Co4CuAgAl4 (Pm)

This crystal was built from Co2AgAl2 (R3m; itself made from Al by substitution) by replacing 50% of the Ag by Cu in an ordered pattern.

Structure relaxed by PBEsol in our DFT code. Also run on that structure: MS-B86bl (VASP). Relaxed separately: the machine-learned potential PET-OMat-S.

Computing times, on virtual CPUs of a shared Intel Xeon server
Method | k-points | One run
PBEsol (our DFT code) | 11×6×3 | 4.1 min on 1 CPU
MS-B86bl (VASP) | 11×6×3 | not given
r2SCAN (our DFT code) | 11×6×3 | 2 min on 2 CPUs
HSE06 (our DFT code) | 10×6×3 | 3.4 min on 12 CPUs
HISS (our DFT code) | 10×6×3 | 3.8 min on 12 CPUs
PET-OMat-S | n/a | under 1 s on 1 CPU
PBEsol+DMFT (w2dynamics) | 14×8×4 | not given
One run is the wall time to compute the 10-atom cell from scratch, at fixed geometry with those k-points, plus any analysis of its bands, orbitals and charges, which differs between methods. DMFT's k-points and times are for primitive cells, which can have fewer atoms, and one run covers its bands and all the iterations of its loop.

MS-B86bl is a meta-GGA “made simple”, meant for molecules on metals. The density of states is a broadened average over interpolated bands, and can be 20% or more from the value at the Fermi level itself. Bulk Co4CuAgAl4 was computed with parallel spins. At its relaxed geometry under PBEsol, the lower of two antiparallel starts ends within 15 meV per magnetic atom, so the true order is left open.

The crystal is monoclinic (Pm). Its primitive cell in POSCAR format:
Co4CuAgAl4
1.0
-1.3483 -2.3353 0
-4.0161 2.3187 -0.031
1.281 -0.7396 -10.009
Al Co Cu Ag
4 4 1 1
Direct
0.5 0.0907 0.79
0 0.5925 0.7754
0 0.7991 0.3963
0.5 0.3039 0.4129
0 0.1832 0.5991
0.5 0.7124 0.592
0.5 0.9311 0.2094
0 0.3801 0.2176
0 0.0017 0.002
0.5 0.5053 0.0053

Property | PBEsol | PET-OMat-S | MS-B86bl
Formation energy (eV/atom) | −0.086 | −0.095 | n/a
Spin moment per atom (μB) | 0.31 | n/a | 0.41
Volume per atom (Å³) | 12.53 | 13.03 | n/a
Bulk modulus (GPa) | 146 | 130 | n/a
Density of states within 0.4 eV of E_F (states/eV per atom) | 0.84 | n/a | 0.58

It has no band gap in PBEsol, and the states at the Fermi level are mainly Co d. r2SCAN in our DFT code disagrees on the spin moment per atom, giving 0.58 μB. The force field EAM disagrees on the volume per atom, giving 13.99 Å³. Dynamical mean-field theory (PBEsol+DMFT in w2dynamics; U = 7.3 eV and J = 0.88 eV on Co d) describes the paramagnet at 600 K. Such results depend on U and J. The paramagnet is a Fermi liquid. It has a mass enhancement of 1.7 and no large unscreened d moment.

At 0 K, PBEsol finds no imaginary vibration at the zone centre.